Relaxed structures: BaSe3

In BaSe3, one Se atom in 24 (site 3 of 3) was replaced by Sb or Bi. All runs used one cell of 32 atoms, in which the atoms and the lattice relaxed.

BaSe3 (Pc), relaxed in PBEsol:
{"group": "Pc", "cell": {"a": 5.173, "b": 7.771, "c": 7.937, "beta": 130.25}, "sites": [["Ba", "2a", 0.9756, 0.2346, 0.9958], ["Se", "2a", 0.026, 0.2002, 0.5337], ["Se", "2a", 0.4295, 0.091, 0.4988], ["Se", "2a", 0.7134, 0.4009, 0.2371]]}

BaSe3 (Pc), relaxed in r2SCAN (doubtful: it relaxed to a cell whose proportions differ from the given one's by over 8%):
{"group": "Pc", "cell": {"a": 5.52, "b": 7.655, "c": 7.94, "beta": 128.97}, "sites": [["Ba", "2a", 0.0146, 0.238, 0.0024], ["Se", "2a", 0.0174, 0.2174, 0.5305], ["Se", "2a", 0.4023, 0.1058, 0.5112], ["Se", "2a", 0.71, 0.4005, 0.2212]]}

Sb substituting for Se (site 3 of 3) in BaSe3 (Pc), 1 in 24, relaxed in PBEsol:
32
Lattice="10.8094 0.3933 0.0412 -4.8495 7.1164 6.0431 -5.3625 -7.5268 6.0976" pbc="T T T"
Se -0.509 0.563 2.939
Ba -2.434 -2.169 3.15
Ba 2.486 -1.346 3.153
Se 4.943 0.783 3.322
Se 8.001 1.614 3.321
Se 3.008 2.196 3.603
Se 5.325 -2.75 4.175
Se 0.21 -3.27 4.647
Se 6.335 4.704 4.733
Se 0.348 5.272 5.58
Ba 0.226 1.919 5.844
Ba 4.695 -5.354 6.015
Se 3.159 6.246 6.098
Se -3.044 -1.177 6.213
Ba -4.994 1.514 6.153
Se -2.912 -7.103 6.335
Ba 0.301 -6.072 6.306
Se 0.104 -1.57 6.329
Se 5.516 -1.636 6.256
Se 2.347 -0.7 6.337
Se -5.211 5.711 6.504
Sb -2.953 -4.711 7.209
Se 2.939 3.009 7.239
Se -2.441 2.964 7.491
Se 2.326 -4.103 7.898
Se 0.083 0.722 8.981
Ba -1.66 -2.005 9.16
Se -5.306 0.81 9.231
Se -2.188 1.43 9.299
Se -7.591 1.555 9.307
Ba -7.426 -1.713 9.38
Se -4.681 -3.323 9.532

Sb substituting for Se (site 3 of 3) in BaSe3 (Pc), 1 in 24, relaxed in r2SCAN:
32
Lattice="11.3412 0.333 0.0963 -5.1023 7.2568 6.0869 -5.5503 -7.6145 6.1439" pbc="T T T"
Se 2.579 0.311 0.323
Se -0.548 0.54 3.012
Ba -2.511 -2.203 3.157
Ba 2.798 -1.43 3.313
Se 5.143 0.863 3.389
Se -2.757 1.341 3.353
Se 3.171 2.205 3.63
Se 5.696 -2.808 4.284
Se 0.251 -3.258 4.674
Se 6.46 4.753 4.654
Se 0.211 5.357 5.692
Ba 0.291 1.991 5.937
Ba 5.086 -5.499 6.119
Ba -5.12 1.597 6.194
Se 3.436 6.485 6.196
Ba 0.382 -6.153 6.341
Se -5.435 -2.017 6.262
Se -3.214 -1.161 6.255
Se 0.121 -1.643 6.413
Se 2.3 -0.698 6.498
Se 5.795 6.098 6.509
Sb -2.987 -4.914 7.274
Se 3.202 2.956 7.301
Se -2.478 3.033 7.599
Se 2.643 -4.267 7.948
Se -0.021 0.724 9.084
Ba -1.847 -1.988 9.235
Se -5.652 0.79 9.279
Se -7.889 1.604 9.325
Se -2.231 1.531 9.426
Ba -7.75 -1.773 9.467
Se -4.891 -3.26 9.704

Bi substituting for Se (site 3 of 3) in BaSe3 (Pc), 1 in 24, relaxed in PBEsol:
32
Lattice="10.8248 0.3761 0.0717 -4.853 7.153 6.063 -5.3392 -7.4909 6.0468" pbc="T T T"
Se -0.5 0.584 2.947
Ba -2.415 -2.164 3.142
Ba 2.473 -1.33 3.136
Se 4.935 0.778 3.362
Se 8.008 1.584 3.353
Se 3.041 2.255 3.585
Se 5.333 -2.734 4.178
Se 0.204 -3.282 4.679
Se 6.348 4.722 4.779
Se 0.372 5.282 5.581
Ba 0.273 1.953 5.839
Ba 4.688 -5.355 6.001
Se -2.874 -7.106 6.249
Se -3.049 -1.197 6.22
Ba -4.985 1.54 6.15
Se 3.206 6.274 6.165
Ba 0.352 -6.103 6.308
Se 0.122 -1.553 6.341
Se 5.499 -1.632 6.267
Se 2.368 -0.693 6.332
Se -5.185 5.753 6.528
Bi -2.919 -4.574 7.031
Se 2.97 3.037 7.276
Se -2.422 3.025 7.455
Se 2.341 -4.084 7.904
Se 0.108 0.793 8.984
Ba -1.635 -1.923 9.193
Se -5.289 0.907 9.25
Se -2.163 1.514 9.281
Se -7.593 1.596 9.316
Ba -7.388 -1.662 9.362
Se -4.643 -3.265 9.472

Bi substituting for Se (site 3 of 3) in BaSe3 (Pc), 1 in 24, relaxed in r2SCAN:
32
Lattice="11.3382 0.3409 0.1203 -5.0841 7.286 6.112 -5.5376 -7.5967 6.101" pbc="T T T"
Se 2.579 0.309 0.296
Se -0.528 0.562 3.014
Ba -2.481 -2.205 3.146
Ba 2.768 -1.396 3.285
Se 5.12 0.877 3.421
Se -2.753 1.321 3.362
Se 3.188 2.278 3.643
Se 5.694 -2.78 4.269
Se 0.254 -3.259 4.71
Se 6.479 4.782 4.72
Se 0.243 5.37 5.682
Ba 0.331 2.026 5.932
Ba 5.05 -5.484 6.094
Se -5.442 -2.029 6.239
Ba -5.098 1.596 6.192
Ba 0.401 -6.179 6.339
Se -3.202 -1.206 6.263
Se 3.47 6.528 6.263
Se 0.139 -1.625 6.436
Se 2.317 -0.677 6.492
Se 5.834 6.143 6.569
Bi -2.991 -4.771 7.147
Se 3.231 2.994 7.332
Se -2.466 3.078 7.588
Se 2.636 -4.246 7.962
Se 0.002 0.781 9.085
Ba -1.815 -1.924 9.285
Se -5.617 0.851 9.294
Se -7.864 1.638 9.336
Se -2.213 1.583 9.416
Ba -7.721 -1.731 9.462
Se -4.864 -3.224 9.64
